Crystal record: Hf4Sn3Ge (P-43m)

Hf4Sn3Ge was modelled from SiSn (F-43m; itself made from Si by substitution) by replacing 25% of the Sn by Ge in an ordered pattern, then replacing Si by Hf.

How was it computed?
We optimised the atoms and lattice with plane-wave r2SCAN in VASP, keeping the symmetry. We then ran the hybrid HSE06 (VASP) on the result. For comparison we relaxed it with PBEsol (GPAW) and the machine-learned potential MACE-MPA-0.

Computing times, on virtual CPUs of a shared AMD EPYC server
Method | k-points | One run
r2SCAN (VASP) | 6×6×6 | not given
r2SCAN (GPAW) | 6×6×6 | 6.8 min on 8 CPUs
PBEsol (GPAW) | 6×6×6 | 3.2 min on 2 CPUs
rSCAN (VASP) | 6×6×6 | not given
HSE06 (VASP) | 4×4×4 | not given
MACE-MPA-0 | n/a | under 1 s on 1 CPU
One run is the wall time to compute the 8-atom cell from scratch, at fixed geometry with those k-points, plus any analysis of its bands, orbitals and charges, which differs between methods.

A machine-learned potential finds that this structure, once disturbed, distorts and gains at least 932 meV per atom.

Where are the atoms?
{"space_group": "P-43m (No. 215)", "abc_angstrom": [6.401, 6.401, 6.401], "angles": [90, 90, 90], "sites": [["Hf", "4e", 0.2632, 0.2632, 0.7368], ["Ge", "1b", 0.5, 0.5, 0.5], ["Sn", "3d", 0, 0, 0.5]]}

What does the calculation predict?
Property | r2SCAN | HSE06 | PBEsol | MACE-MPA-0
Band gap (eV) | 0.16 | 0.32 | 0.00 | n/a
Formation energy (eV/atom) | 0.588 | n/a | 0.714 | 0.625
Volume per atom (Å³) | 32.78 | n/a | 31.93 | 32.65

The r2SCAN gap is so narrow that the bands may be crossed or inverted.

What is known of its stability?
At 0 K, MACE-MPA-0 finds it unstable against strain. In r2SCAN it is unstable against its elements.